Crystal record: K2PbBrF6 (Fm-3m)

This crystal was built from Cs2PbClF6 (Fm-3m) by replacing Cs by K, then replacing Cl by Br.

Structure relaxed by r2SCAN in the program VASP. Relaxed separately: PBEsol (VASP).

Computing times, on virtual CPUs of a shared Intel Xeon server
Method | k-points | One run
r2SCAN (VASP) | 6×6×6 | 5.3 min on 2 CPUs
PBEsol (VASP) | 6×6×6 | 2.8 min on 1 CPU
LAK (VASP) | 6×6×6 | 8.5 min on 2 CPUs
One run is the wall time to compute the 10-atom cell from scratch, at fixed geometry with those k-points, plus any analysis of its bands, orbitals and charges, which differs between methods.

A machine-learned potential finds that this structure, once disturbed, distorts and gains at least 155 meV per atom. The formation energy's elemental references include the Br2 molecule. The density of states is a broadened average over interpolated bands, and can be 20% or more from the value at the Fermi level itself. The k-mesh alone can make changes of about 3% in the density of states, so its trend here is hardly resolved.

The crystal is cubic (Fm-3m). Its primitive cell in JSON:
{"lattice_angstrom": [[0.0, 4.8273, 4.8273], [4.8273, 0.0, 4.8273], [4.8273, 4.8273, 0.0]], "species": ["F", "F", "F", "F", "F", "F", "Br", "K", "K", "Pb"], "fractional": [[0.2841, 0.7159, 0.7159], [0.2841, 0.7159, 0.2841], [0.7159, 0.2841, 0.7159], [0.7159, 0.7159, 0.2841], [0.2841, 0.2841, 0.7159], [0.7159, 0.2841, 0.2841], [0.0, 0.0, 0.0], [0.25, 0.25, 0.25], [0.75, 0.75, 0.75], [0.5, 0.5, 0.5]]}

Formation energy (eV/atom): r2SCAN gives −2.066, PBEsol gives −1.925
Volume per atom (Å³): r2SCAN gives 22.50, PBEsol gives 21.82
Density of states at E_F (states/eV per atom): r2SCAN gives 0.88, PBEsol gives 0.79

It has no band gap in r2SCAN, and the states at the Fermi level are mainly Br p and F p. Local-orbital LDA in the program SIESTA disagrees on the volume per atom, giving 20.08 Å³.

At 0 K, the machine-learned potential PET-MAD-S 1.6 finds it unstable, with imaginary vibration at the zone centre (down to 108i cm⁻¹).